Relaxed structures: YZn5

In YZn5, every Zn atom was replaced by Mg or Au. Each began in the structure of YZn5, and the atoms and the lattice relaxed within its symmetry.

YZn5 (P6/mmm), relaxed in r2SCAN (our DFT code):
{"group": "P6/mmm", "cell": {"a": 5.268, "c": 4.131}, "sites": [["Y", "1a", 0, 0, 0], ["Zn", "2c", "1/3", "2/3", 0], ["Zn", "3g", 0, 0.5, 0.5]]}

YZn5 (P6/mmm), relaxed in r2SCAN+SOC (our DFT code):
{"group": "P6/mmm", "cell": {"a": 5.268, "c": 4.13}, "sites": [["Y", "1a", 0, 0, 0], ["Zn", "2c", "1/3", "2/3", 0], ["Zn", "3g", 0, 0.5, 0.5]]}

YZn5 (P6/mmm), relaxed in TM (VASP):
{"group": "P6/mmm", "cell": {"a": 5.245, "c": 4.097}, "sites": [["Y", "1a", 0, 0, 0], ["Zn", "2c", "1/3", "2/3", 0], ["Zn", "3g", 0, 0.5, 0.5]]}

YZn5 (P6/mmm), relaxed in HSE06 (our DFT code):
{"group": "P6/mmm", "cell": {"a": 5.329, "c": 4.193}, "sites": [["Y", "1a", 0, 0, 0], ["Zn", "2c", "1/3", "2/3", 0], ["Zn", "3g", 0, 0.5, 0.5]]}

YMg5 (P6/mmm), unstable to distortion according to a learned potential, relaxed in r2SCAN (our DFT code):
{"group": "P6/mmm", "cell": {"a": 5.95, "c": 4.894}, "sites": [["Mg", "2c", "1/3", "2/3", 0], ["Mg", "3g", 0, 0.5, 0.5], ["Y", "1a", 0, 0, 0]]}

YMg5 (P6/mmm), unstable to distortion according to a learned potential, relaxed in r2SCAN+SOC (our DFT code):
{"group": "P6/mmm", "cell": {"a": 5.949, "c": 4.895}, "sites": [["Mg", "2c", "1/3", "2/3", 0], ["Mg", "3g", 0, 0.5, 0.5], ["Y", "1a", 0, 0, 0]]}

YMg5 (P6/mmm), unstable to distortion according to a learned potential, relaxed in TM (VASP):
{"group": "P6/mmm", "cell": {"a": 5.893, "c": 4.855}, "sites": [["Mg", "2c", "1/3", "2/3", 0], ["Mg", "3g", 0, 0.5, 0.5], ["Y", "1a", 0, 0, 0]]}

YMg5 (P6/mmm), unstable to distortion according to a learned potential, relaxed in HSE06 (our DFT code):
{"group": "P6/mmm", "cell": {"a": 5.947, "c": 4.925}, "sites": [["Mg", "2c", "1/3", "2/3", 0], ["Mg", "3g", 0, 0.5, 0.5], ["Y", "1a", 0, 0, 0]]}

YAu5 (P6/mmm), unstable to distortion according to a learned potential, relaxed in PBEsol (our DFT code):
{"group": "P6/mmm", "cell": {"a": 5.409, "c": 4.686}, "sites": [["Au", "2c", "1/3", "2/3", 0], ["Au", "3g", 0, 0.5, 0.5], ["Y", "1a", 0, 0, 0]]}

YAu5 (P6/mmm), unstable to distortion according to a learned potential, relaxed in r2SCAN+SOC (our DFT code):
{"group": "P6/mmm", "cell": {"a": 5.44, "c": 4.706}, "sites": [["Au", "2c", "1/3", "2/3", 0], ["Au", "3g", 0, 0.5, 0.5], ["Y", "1a", 0, 0, 0]]}

YAu5 (P6/mmm), unstable to distortion according to a learned potential, relaxed in TM (VASP):
{"group": "P6/mmm", "cell": {"a": 5.427, "c": 4.686}, "sites": [["Au", "2c", "1/3", "2/3", 0], ["Au", "3g", 0, 0.5, 0.5], ["Y", "1a", 0, 0, 0]]}

YAu5 (P6/mmm), unstable to distortion according to a learned potential, relaxed in HSE06 (our DFT code):
{"group": "P6/mmm", "cell": {"a": 5.459, "c": 4.741}, "sites": [["Au", "2c", "1/3", "2/3", 0], ["Au", "3g", 0, 0.5, 0.5], ["Y", "1a", 0, 0, 0]]}

YAu5 (P6/mmm), held on the lattice of YZn5, relaxed in r2SCAN (our DFT code):
{"group": "P6/mmm", "cell": {"a": 5.268, "c": 4.131}, "sites": [["Au", "2c", "1/3", "2/3", 0], ["Au", "3g", 0, 0.5, 0.5], ["Y", "1a", 0, 0, 0]]}

YAu5 (P6/mmm), held on the lattice of YZn5, relaxed in PBEsol (our DFT code):
{"group": "P6/mmm", "cell": {"a": 5.225, "c": 4.117}, "sites": [["Au", "2c", "1/3", "2/3", 0], ["Au", "3g", 0, 0.5, 0.5], ["Y", "1a", 0, 0, 0]]}

YAu5 (P6/mmm), held on the lattice of YZn5, relaxed in r2SCAN+SOC (our DFT code):
{"group": "P6/mmm", "cell": {"a": 5.268, "c": 4.13}, "sites": [["Au", "2c", "1/3", "2/3", 0], ["Au", "3g", 0, 0.5, 0.5], ["Y", "1a", 0, 0, 0]]}

YAu5 (P6/mmm), held on the lattice of YZn5, relaxed in TM (VASP):
{"group": "P6/mmm", "cell": {"a": 5.245, "c": 4.097}, "sites": [["Au", "2c", "1/3", "2/3", 0], ["Au", "3g", 0, 0.5, 0.5], ["Y", "1a", 0, 0, 0]]}

YAu5 (P6/mmm), held on the lattice of YZn5, relaxed in HSE06 (our DFT code):
{"group": "P6/mmm", "cell": {"a": 5.329, "c": 4.193}, "sites": [["Au", "2c", "1/3", "2/3", 0], ["Au", "3g", 0, 0.5, 0.5], ["Y", "1a", 0, 0, 0]]}
